Relaxed structures: Ni7Sn

One point defect at a time was put into Ni7Sn: Ni vacancy (site 1 of 3); Ni vacancy (site 3 of 3). The perfect cell has 24 atoms. Its lattice was held, and the atoms relaxed.

A neutral Ni vacancy (site 1 of 3) in Ni7Sn (P-6m2), 24-atom cell, spin-polarized, relaxed in r2SCAN:
{"group": "R32", "cell": {"a": 8.82, "c": 12.433}, "sites": [["Ni", "6c", 0, 0, 0.1685], ["Ni", "9d", 0, 0.8348, 0], ["Ni", "9e", 0, 0.5082, 0.5], ["Ni", "18f", 0.0004, 0.8341, 0.665], ["Ni", "18f", 0.0031, 0.5116, 0.8333], ["Sn", "9d", 0, 0.3346, 0]]}

A neutral Ni vacancy (site 1 of 3) in Ni7Sn (P-6m2), 24-atom cell, spin-polarized, relaxed in PBEsol:
{"group": "R32", "cell": {"a": 8.784, "c": 12.343}, "sites": [["Ni", "6c", 0, 0, 0.1683], ["Ni", "9d", 0, 0.8357, 0], ["Ni", "9e", 0, 0.5078, 0.5], ["Ni", "18f", 0.0005, 0.8353, 0.6651], ["Ni", "18f", 0.0023, 0.5106, 0.8333], ["Sn", "9d", 0, 0.3344, 0]]}

A neutral Ni vacancy (site 3 of 3) in Ni7Sn (P-6m2), 24-atom cell, spin-polarized, relaxed in r2SCAN:
23
Lattice="-2.5462 -4.4102 4.1443 5.0924 0 4.1443 -2.5462 4.4102 4.1443" pbc="T T T"
Ni -0.011 -1.44 2.052
Ni 1.234 0.729 2.07
Ni -1.21 -2.244 4.129
Ni 1.198 -2.219 4.103
Ni -0.012 0.007 4.144
Ni 2.521 0.072 4.186
Ni -1.324 2.166 4.162
Ni 1.338 2.17 4.159
Sn 2.467 -1.625 6.214
Sn -2.533 -1.478 6.216
Ni -0.014 -1.433 6.218
Ni -3.772 0.714 6.195
Ni 1.241 0.73 6.236
Ni 3.796 0.661 6.209
Ni -1.22 0.792 6.224
Ni 2.588 2.909 6.238
Sn 0.094 3.086 6.219
Ni 1.184 -2.249 8.306
Ni -0.001 0.005 8.324
Ni -2.553 0.099 8.272
Ni 2.555 0.063 8.271
Ni 1.336 2.169 8.289
Ni -0.005 -0.001 12.398

A neutral Ni vacancy (site 3 of 3) in Ni7Sn (P-6m2), 24-atom cell, spin-polarized, relaxed in PBEsol:
23
Lattice="-2.5356 -4.3918 4.1142 5.0712 0 4.1142 -2.5356 4.3918 4.1142" pbc="T T T"
Ni -0.008 -1.439 2.038
Ni 1.229 0.73 2.052
Ni -1.207 -2.236 4.103
Ni -0.005 0.003 4.114
Ni -1.317 2.161 4.13
Ni 1.333 2.163 4.126
Ni 2.516 0.065 4.151
Sn 2.46 -1.606 6.171
Sn -2.527 -1.469 6.171
Ni -0.018 -1.429 6.176
Ni -3.777 0.707 6.158
Ni 1.242 0.727 6.19
Ni 3.789 0.672 6.169
Ni -1.223 0.775 6.174
Ni 2.57 2.917 6.185
Sn 0.085 3.064 6.172
Ni 1.19 -2.249 8.243
Ni -2.528 0.094 8.214
Ni 2.541 0.06 8.213
Ni -1.334 2.181 8.191
Ni 1.325 2.163 8.228
Ni -0.005 0.004 8.255
Ni -0.006 0.002 12.316
